Crystal record: LaNi2PN (Cmcm)

This crystal was built from LaNi2AsN (Cmcm) by replacing As by P.

How was it computed?
We optimised the atoms and lattice with plane-wave r2SCAN in VASP, keeping the symmetry. We then ran BEEF-vdW (VASP) on the result. For comparison we relaxed it with PBEsol (VASP) and the machine-learned potential MACE-MPA-0.

Computing times, on virtual CPUs of a shared Intel Xeon server
Method | k-points | One run
r2SCAN (VASP) | 9×9×5 | not given
PBEsol (VASP) | 9×9×5 | not given
BEEF-vdW (VASP) | 9×9×5 | not given
MACE-MPA-0 | n/a | under 1 s on 1 CPU
PBEsol+DMFT (w2dynamics) | 10×10×6 | 9.9 min on 8 CPUs
One run is the wall time to compute the 10-atom cell from scratch, at fixed geometry with those k-points, plus any analysis of its bands, orbitals and charges, which differs between methods. DMFT's k-points and times are for primitive cells, which can have fewer atoms, and one run covers its bands and all the iterations of its loop.

The properties listed below are for a state with no moment on Ni. The formation energy's elemental references include orthorhombic P. BEEF-vdW is a GGA with nonlocal correlation for dispersion forces, fitted with surface chemistry in mind. The density of states is a broadened average over interpolated bands, and can be 20% or more from the value at the Fermi level itself. The k-mesh alone can make changes of about 3% in the density of states, so its trend here is hardly resolved.

What does the calculation predict?
Property | r2SCAN | PBEsol | MACE-MPA-0 | BEEF-vdW
Formation energy (eV/atom) | −0.970 | −0.964 | −0.886 | n/a
Volume per atom (Å³) | 13.71 | 13.37 | 13.60 | n/a
Bulk modulus (GPa) | n/a | n/a | 129 | n/a
Density of states within 0.4 eV of E_F (states/eV per atom) | 0.62 | 0.66 | n/a | 0.67

It has no band gap in r2SCAN. r2SCAN in the program GPAW has no result, as it didn't converge within the allowed steps. Dynamical mean-field theory (PBEsol+DMFT in w2dynamics; U = 8.9 eV and J = 0.93 eV on Ni d; a static U of 6 eV on N p and 2 eV on P p; no 4f states) describes the paramagnet at 600 K. Such results depend on U and J, and some true Mott insulators stay metals. The paramagnet is a Fermi liquid. It has a mass enhancement of 1.4 and no large unscreened d moment.

What is known of its stability?
At 0 K, MACE-MPA-0 finds no imaginary vibration in a supercell of 80 atoms.

Where are the atoms?
The crystal is orthorhombic (Cmcm). Its primitive cell in POSCAR format:
LaNi2PN
1.0
0 -5.5931 -1.8175
0 5.5931 -1.8175
6.7425 0 0
N Ni P La
2 4 2 2
Direct
0 0 0
0 0 0.5
0.8239 0.1761 0.0564
0.1761 0.8239 0.9436
0.1761 0.8239 0.5564
0.8239 0.1761 0.4436
0.2696 0.7304 0.25
0.7304 0.2696 0.75
0.5411 0.4589 0.25
0.4589 0.5411 0.75